Computed properties of CaMgBiF (P4/nmm)

This crystal was built from CaCdBiF (P4/nmm; itself made from BaCdSbF by substitution) by replacing Cd by Mg.

r2SCAN: meta-GGA DFT (our DFT code), gave the structure
PBEsol: plane-wave DFT (our DFT code), relaxed for itself
PET-MAD-S 1.6: machine-learned potential, relaxed for itself
LDA: all-electron DFT (FLEUR), at the r2SCAN geometry

Computing times, on virtual CPUs of a shared Intel Xeon (Granite Rapids) server
Method | k-points | One run
r2SCAN (our DFT code) | 9×9×4 | 75 s on 1 CPU
r2SCAN (VASP) | 9×9×4 | not given
PBEsol (our DFT code) | 9×9×4 | 35 s on 1 CPU
LDA (FLEUR) | 9×9×4 | not given
HSEsol (VASP) | 5×5×2 | not given
PET-MAD-S 1.6 | n/a | under 1 s on 1 CPU
One run is the wall time to compute the 8-atom cell from scratch, at fixed geometry with those k-points, plus any analysis of its bands, orbitals and charges, which differs between methods.

Spin-orbit coupling is left out of the properties listed below, though the crystal holds Bi.

Property | r2SCAN | PBEsol | PET-MAD-S 1.6 | LDA
Band gap (eV) | 1.07 | 0.64 | n/a | 0.68
Formation energy (eV/atom) | −1.934 | −1.759 | −1.945 | n/a
Volume per atom (Å³) | 22.38 | 21.94 | 22.34 | n/a
Bulk modulus (GPa) | n/a | 46 | 47 | n/a
Harmonic-mean electron mass (m_e) | n/a | 0.216 | n/a | 0.240
Harmonic-mean hole mass (m_e) | 0.38 | 0.37 | n/a | 0.37
Shear modulus (GPa) | n/a | 22 | 24 | n/a
Debye temperature from elasticity (K) | n/a | 238 | 245 | n/a
Highest TO phonon at Γ (cm⁻¹) | n/a | 290 | 307 | n/a

In r2SCAN the gap is indirect; the valence edge is mainly Bi p. Local-orbital optB88-vdW in the program SIESTA disagrees on the harmonic-mean electron mass, giving 0.683 m_e.

At 0 K, PBEsol finds no imaginary vibration at the zone centre.

The crystal is tetragonal (P4/nmm). Its primitive cell in POSCAR format:
CaMgBiF
1.0
4.3907 0 0
0 4.3907 0
0 0 9.287
F Ca Mg Bi
2 2 2 2
Direct
0.5 0.5 0.5
0 0 0.5
0 0.5 0.6137
0.5 0 0.3863
0.5 0.5 0
0 0 0
0 0.5 0.2041
0.5 0 0.7959

Ca has 4 F at 2.44 Å.